Relaxed structures: Te

Films of Te with (0001) faces were cut to different thicknesses. Each has the bulk's composition, and bare surfaces. The in-plane lattice was held at the bulk's, and all atoms relaxed.

The (0001) surface of Te (P3121), 5.9 Å film, relaxed in PBEsol (GPAW):
3
Lattice="4.2966 0 0 -2.1483 3.721 0 0 0 16.9666" pbc="T T F"
Te 1.432 0 6.757
Te -0.716 1.24 8.483
Te 1.432 2.481 10.209
